Relaxed structures: Mn3Ga

Biaxial strain was applied to Mn3Ga in the (010) plane. Positive strain is tensile. The atoms and the rest of the lattice relaxed, so that the only stress is the imposed one.

Mn3Ga (P21/m), spin-polarized, relaxed in PBE (VASP):
{"group": "P2_1/m", "cell": {"a": 5.034, "b": 4.219, "c": 5.315, "beta": 118.19}, "sites": [["Ga", "2e", 0.3293, 0.25, 0.6576], ["Mn", "2e", 0.1653, 0.75, 0.8474], ["Mn", "2e", 0.1736, 0.75, 0.3483], ["Mn", "2e", 0.3178, 0.25, 0.1523]]}

Mn3Ga (P21/m), +0.5% biaxial strain in the (010) plane, spin-polarized, relaxed in PBE (VASP):
{"group": "P2_1/m", "cell": {"a": 5.059, "b": 4.21, "c": 5.342, "beta": 118.19}, "sites": [["Ga", "2e", 0.3291, 0.25, 0.6576], ["Mn", "2e", 0.165, 0.75, 0.8475], ["Mn", "2e", 0.1737, 0.75, 0.3482], ["Mn", "2e", 0.3174, 0.25, 0.1523]]}

Mn3Ga (P21/m), +1% biaxial strain in the (010) plane, spin-polarized, relaxed in PBE (VASP):
{"group": "P2_1/m", "cell": {"a": 5.084, "b": 4.201, "c": 5.368, "beta": 118.19}, "sites": [["Ga", "2e", 0.1707, 0.75, 0.8423], ["Mn", "2e", 0.1831, 0.75, 0.3478], ["Mn", "2e", 0.3265, 0.25, 0.152], ["Mn", "2e", 0.3355, 0.25, 0.6524]]}

Mn3Ga (P21/m), +1% biaxial strain in the (010) plane, other dimensions held, spin-polarized, relaxed in PBE (VASP):
{"group": "P2_1/m", "cell": {"a": 5.084, "b": 4.219, "c": 5.368, "beta": 118.19}, "sites": [["Ga", "2e", 0.1708, 0.75, 0.8424], ["Mn", "2e", 0.183, 0.75, 0.3477], ["Mn", "2e", 0.3263, 0.25, 0.1517], ["Mn", "2e", 0.3355, 0.25, 0.6525]]}
